Relaxed structures: Co6TiSiGe5

A uniaxial stress strained Co6TiSiGe5 along [0001]. Positive strain is tensile. The atoms and the rest of the lattice relaxed, so that the only stress is the imposed one.

Co6TiSiGe5 (P6mm), -1.5% uniaxial strain along [0001], spin-polarized, relaxed in PBEsol (VASP):
{"group": "P6mm", "cell": {"a": 4.948, "c": 7.502}, "sites": [["Co", "3c", 0, 0.5, 0.2507], ["Co", "3c", 0, 0.5, 0.752], ["Ge", "1a", 0, 0, 0.6604], ["Ge", "2b", "1/3", "2/3", 0.001], ["Ge", "2b", "1/3", "2/3", 0.5007], ["Si", "1a", 0, 0, 0.3295], ["Ti", "1a", 0, 0, 0.9984]]}
